Relaxed structures: ZrSnSe4

In a sheet of ZrSnSe4, one Zr atom in 4 was replaced by Sc, Y or Hf. All runs used one cell of 24 atoms, in which the atoms and the in-plane lattice relaxed.

A sheet of ZrSnSe4, relaxed in r2SCAN (VASP):
24
Lattice="7.7266 6.6231 0 -7.7266 6.6231 0 0 0 16.2453" pbc="T T F"
Se 2.913 3.829 6.536
Se -2.913 7.14 6.536
Se 4.813 7.14 6.536
Se 2.913 10.452 6.536
Se -0.989 3.832 6.575
Se -6.738 7.143 6.575
Se 0.989 7.143 6.575
Se -0.989 10.455 6.575
Sn -0.926 1.656 8.123
Zr -3.007 4.967 8.123
Sn 0.926 4.967 8.123
Zr 4.72 4.967 8.123
Zr -4.72 8.279 8.123
Sn -0.926 8.279 8.123
Zr 3.007 8.279 8.123
Sn 0.926 11.59 8.123
Se -2.913 2.794 9.709
Se 0.989 2.791 9.67
Se -4.813 6.106 9.709
Se -0.989 6.103 9.67
Se 2.913 6.106 9.709
Se 6.738 6.103 9.67
Se -2.913 9.417 9.709
Se 0.989 9.414 9.67

A sheet of ZrSnSe4, relaxed in PBEsol (GPAW):
24
Lattice="7.6089 6.5391 0 -7.6089 6.5391 0 0 0 16.2453" pbc="T T F"
Se 2.885 3.759 6.511
Se -2.885 7.028 6.511
Se 4.724 7.028 6.511
Se 2.885 10.298 6.511
Se -0.99 3.798 6.57
Se -6.619 7.067 6.57
Se 0.99 7.067 6.57
Se -0.99 10.337 6.57
Sn -0.916 1.635 8.123
Zr -2.988 4.904 8.123
Sn 0.916 4.904 8.123
Zr 4.621 4.904 8.123
Zr -4.621 8.174 8.123
Sn -0.916 8.174 8.123
Zr 2.988 8.174 8.123
Sn 0.916 11.443 8.123
Se 0.99 2.741 9.675
Se -2.885 2.78 9.735
Se -4.724 6.05 9.735
Se -0.99 6.011 9.675
Se 2.885 6.05 9.735
Se 6.619 6.011 9.675
Se -2.885 9.319 9.735
Se 0.99 9.281 9.675

Sc substituting for Zr in a sheet of ZrSnSe4, 1 in 4, relaxed in r2SCAN (VASP):
24
Lattice="7.6592 6.5971 0 -7.6592 6.5971 0 0 0 16.2453" pbc="T T F"
Se 2.876 3.816 6.524
Se -2.902 7.111 6.525
Se 4.769 7.125 6.509
Se 2.886 10.407 6.528
Se -0.973 3.831 6.567
Se -6.666 7.108 6.551
Se 0.961 7.14 6.557
Se -0.97 10.399 6.551
Sn -0.946 1.63 8.09
Zr -2.976 4.948 8.123
Sn 0.981 4.948 8.123
Sc 4.755 4.948 8.123
Zr 2.965 8.204 8.116
Zr -4.695 8.289 8.129
Sn 0.9 11.545 8.123
Sn -0.946 8.265 8.155
Se -2.902 2.784 9.72
Se 0.961 2.755 9.688
Se -4.773 6.086 9.717
Se -0.973 6.065 9.678
Se 2.876 6.08 9.721
Se 6.689 6.094 9.694
Se -2.89 9.368 9.736
Se 0.993 9.384 9.694

Sc substituting for Zr in a sheet of ZrSnSe4, 1 in 4, relaxed in PBEsol (GPAW):
24
Lattice="7.5414 6.4991 0 -7.5414 6.4991 0 0 0 16.2453" pbc="T T F"
Se 2.855 3.748 6.5
Se -6.545 7.016 6.543
Se -2.871 6.99 6.504
Se 4.677 6.99 6.478
Se 2.855 10.23 6.503
Se -0.973 10.255 6.541
Se -0.974 3.795 6.558
Se 0.956 7.054 6.553
Sn -0.943 1.606 8.079
Zr -2.957 4.874 8.123
Sn 0.977 4.874 8.123
Sc 4.671 4.874 8.123
Zr 2.941 8.077 8.116
Zr -4.6 8.17 8.129
Sn 0.894 11.373 8.123
Sn -0.943 8.143 8.166
Se 0.956 2.695 9.693
Se -2.871 2.758 9.742
Se -4.686 6.018 9.742
Se -0.974 5.953 9.687
Se 2.855 6.001 9.745
Se 6.569 5.993 9.704
Se 0.996 9.231 9.702
Se -2.865 9.257 9.767

Y substituting for Zr in a sheet of ZrSnSe4, 1 in 4, relaxed in r2SCAN (VASP):
24
Lattice="7.7135 6.6676 0 -7.7135 6.6676 0 0 0 16.2453" pbc="T T F"
Se 2.811 3.805 6.482
Se -6.738 7.155 6.531
Se -2.895 7.16 6.513
Se 4.772 7.341 6.514
Se -0.879 10.442 6.519
Se -0.99 3.88 6.567
Se 0.989 7.209 6.594
Se 2.902 10.511 6.561
Zr -4.745 8.328 8.043
Sn -0.938 1.67 8.082
Zr -2.989 5.001 8.123
Sn 0.971 5.001 8.123
Y 4.804 5.001 8.123
Sn 0.922 11.668 8.123
Sn -0.938 8.332 8.163
Zr 2.968 8.341 8.202
Se -2.895 2.841 9.732
Se 0.989 2.792 9.651
Se -0.99 6.122 9.678
Se -4.811 6.158 9.684
Se 6.834 6.227 9.726
Se -2.942 9.328 9.731
Se 0.975 9.514 9.714
Se 2.811 6.196 9.763

Y substituting for Zr in a sheet of ZrSnSe4, 1 in 4, relaxed in PBEsol (GPAW):
24
Lattice="7.5916 6.577 0 -7.5916 6.577 0 0 0 16.2453" pbc="T T F"
Se 2.784 3.737 6.461
Se -2.859 7.045 6.495
Se -6.613 7.066 6.525
Se 4.674 7.218 6.48
Se -0.878 10.307 6.507
Se 2.867 10.346 6.536
Se -0.992 3.845 6.557
Se 0.983 7.13 6.59
Zr -4.646 8.219 8.048
Sn -0.932 1.644 8.07
Zr -2.972 4.933 8.123
Sn 0.965 4.933 8.123
Y 4.722 4.933 8.123
Sn 0.913 11.51 8.123
Sn -0.932 8.221 8.176
Zr 2.946 8.224 8.197
Se 0.983 2.736 9.656
Se -0.992 6.02 9.688
Se -4.724 6.097 9.71
Se 6.713 6.136 9.739
Se 0.979 9.376 9.72
Se -2.859 2.82 9.75
Se 2.784 6.128 9.784
Se -2.917 9.225 9.765

Hf substituting for Zr in a sheet of ZrSnSe4, 1 in 4, relaxed in r2SCAN (VASP):
24
Lattice="7.7149 6.6124 0 -7.7149 6.6124 0 0 0 16.2453" pbc="T T F"
Se 2.927 3.845 6.544
Se -2.91 7.13 6.535
Se 4.808 7.104 6.54
Se 2.907 10.43 6.535
Se -0.987 3.829 6.572
Se -6.726 7.134 6.571
Se 0.983 7.139 6.576
Se -1.008 10.448 6.584
Sn -0.928 1.651 8.114
Zr -3.004 4.959 8.123
Sn 0.93 4.959 8.123
Hf 4.729 4.959 8.123
Zr -4.712 8.275 8.119
Sn -0.928 8.267 8.131
Zr 3.003 8.256 8.126
Sn 0.926 11.572 8.123
Se -2.91 2.788 9.71
Se 0.983 2.78 9.669
Se -4.808 6.101 9.711
Se -0.987 6.089 9.674
Se 2.927 6.073 9.702
Se 6.707 6.083 9.661
Se -2.907 9.427 9.705
Se 0.989 9.397 9.674

Hf substituting for Zr in a sheet of ZrSnSe4, 1 in 4, relaxed in PBEsol (GPAW):
24
Lattice="7.6043 6.5318 0 -7.6043 6.5318 0 0 0 16.2453" pbc="T T F"
Se 2.893 3.776 6.516
Se -2.884 7.022 6.51
Se 4.722 7.006 6.512
Se 2.881 10.281 6.512
Se -0.991 3.798 6.567
Se -6.615 7.06 6.567
Se 0.986 7.064 6.572
Se -1.002 10.33 6.576
Sn -0.919 1.634 8.114
Zr -2.99 4.899 8.123
Sn 0.917 4.899 8.123
Hf 4.641 4.899 8.123
Zr -4.618 8.176 8.116
Sn -0.919 8.164 8.131
Zr 2.986 8.154 8.129
Sn 0.921 11.431 8.123
Se 0.986 2.734 9.674
Se -2.884 2.776 9.735
Se -4.723 6.049 9.734
Se -0.991 6 9.678
Se 2.893 6.022 9.73
Se 6.603 6 9.67
Se -2.882 9.323 9.733
Se 0.99 9.269 9.678
